Tetragonal PdCuSi2 from first principles

PdCuSi2 was derived from PdCuAl2 (P4/mmm) by replacing Al by Si.

Structure relaxed by r2SCAN in our DFT code. Relaxed separately: PBEsol (our DFT code).

Computing times, on virtual CPUs of a shared Intel Xeon server
Method | k-points | One run
r2SCAN (our DFT code) | 9×9×12 | 74 s on 1 CPU
PBEsol (our DFT code) | 9×9×12 | 45 s on 1 CPU
SCAN+rVV10 (VASP) | 9×9×12 | not given
HSE06 (our DFT code) | 7×7×10 | 85 s on 2 CPUs
RPA@r2SCAN (VASP) | n/a | not given
One run is the wall time to compute the 4-atom cell from scratch, at fixed geometry with those k-points, plus any analysis of its bands, orbitals and charges, which differs between methods. The RPA's time for a cell covers about twenty starts of its program, on the primitive cell and several k-meshes, which count as one run.

The cell's proportions changed by 36% as it relaxed. A machine-learned potential finds that this structure, once disturbed, distorts and gains at least 121 meV per atom. The plasma energy is the unscreened one, from the bands' slopes on the Fermi surface, which was sampled on a fine grid of its own, and not on the k-mesh. It is not the plasmon's energy, which is shifted by transitions between bands. Among metals that have been measured, Drude fits to optical data mostly come within 10% of such values for simple and noble metals. They are up to about 40% lower for transition metals and their compounds, and lower still for strongly correlated ones. The mean over directions is a root mean square. The product ρλ of resistivity and mean free path follows from the Fermi surface alone, which was sampled on a fine grid of its own, and not on the k-mesh. It assumes one mean free path λ for all electrons, and gives neither ρ nor λ by itself. The smaller it is, the less resistivity a thin film's or wire's surfaces add. As a guide to real films it is rough: among metals that have been measured, fits to resistivity against thickness match it for some, and are larger for most, at times tenfold. The mean over directions is a harmonic one.

Formation energy (eV/atom): r2SCAN gives 0.053, PBEsol gives −0.093
Volume per atom (Å³): r2SCAN gives 13.36, PBEsol gives 13.25
Drude plasma energy (mean over directions), in eV: r2SCAN gives 8.19, PBEsol gives 8.24
Resistivity times mean free path, ρλ (mean over directions), in 10⁻¹⁶ Ω m²: r2SCAN gives 7.0, PBEsol gives 6.7

It has no band gap in r2SCAN, and the states at the Fermi level are mainly Si p and Si s. It has none in HSE06 either.

At 0 K, PBEsol finds it unstable against strain. In r2SCAN it is unstable against its elements. The RPA's numerical error is about 5 meV per atom in a crystal with a clear gap and 15 in one without, or at times three times that, so it doesn't resolve smaller differences. In RPA@r2SCAN (VASP), at the r2SCAN geometry, this crystal's formation energy from the elements is 0.057 eV/atom.

The crystal is tetragonal, P4/mmm (No. 123), with a = 3.772 Å, c = 3.756 Å. Its sites are Si 2e (0, 1/2, 1/2); Cu 1c (1/2, 1/2, 0); Pd 1a (0, 0, 0).